Computed properties of In4GeO4 (Cmc21)

This crystal was modelled from Al4CO4 (Cmc21) by replacing C by Ge, then replacing Al by In.

Method
The geometry is from HSE06 (VASP, 520 eV cutoff) under symmetry constraints. Values from r2SCAN (VASP) and the machine-learned potential SevenNet-l3i5 follow a separate relaxation.

Computing times, on virtual CPUs of a shared Intel Xeon server
Method | k-points | One run
HSE06 (VASP) | 3×3×2 | 25 min on 16 CPUs
r2SCAN (VASP) | 4×4×2 | 4.4 min on 6 CPUs
TASK (VASP) | 4×4×2 | 16 min on 6 CPUs
r2SCAN0 (VASP) | 2×2×1 | 3.6 min on 6 CPUs
SevenNet-l3i5 | n/a | under 1 s on 1 CPU
One run is the wall time to compute the 18-atom cell from scratch, at fixed geometry with those k-points, plus any analysis of its bands, orbitals and charges, which differs between methods. Semilocal runs correct the energies, forces and stresses of HSE06 (VASP) for a coarse k-mesh, and a single run's time leaves them out.

The HSE06 k-mesh is coarse, which can put its gap about 0.1 eV off.

Structure
data_In4GeO4
_symmetry_space_group_name_H-M 'Cmc21'
_symmetry_Int_Tables_number 36
_cell_length_a 7.062
_cell_length_b 10.114
_cell_length_c 11.226
_cell_angle_alpha 90
_cell_angle_beta 90
_cell_angle_gamma 90
loop_
_atom_site_label
_atom_site_fract_x
_atom_site_fract_y
_atom_site_fract_z
Ge1 0 0.2141 0.825
O1 0 0.2143 0.1338
O2 0 0.4208 0.2989
O3 0.2436 0.4587 0.0442
In1 0 0.0599 0.0075
In2 0 0.5597 0.4325
In3 0.2184 0.3364 0.1965

In has 1 Ge at 2.51 to 2.59 and 3 O at 2.06 to 2.14 Å.

Properties
Property | HSE06 | r2SCAN | SevenNet-l3i5
Band gap (eV) | 1.58 | 1.02 | n/a
Formation energy (eV/atom) | −1.098 | −1.213 | −1.036
Volume per atom (Å³) | 22.27 | 22.17 | 23.13
Bulk modulus (GPa) | n/a | n/a | 41
Harmonic-mean electron mass (m_e) | n/a | 0.140 | n/a
Harmonic-mean hole mass (m_e) | n/a | 2.45 | n/a

r2SCAN0 typically makes a semiconductor's gap 0.7 eV too wide. The hybrid r2SCAN0 in the program VASP disagrees on the band gap, giving 2.53 eV. PBEsol in the program VASP disagrees on the band gap, giving 0.59 eV.

Stability
At 0 K, SevenNet-l3i5 finds no imaginary vibration in a supercell of 72 atoms.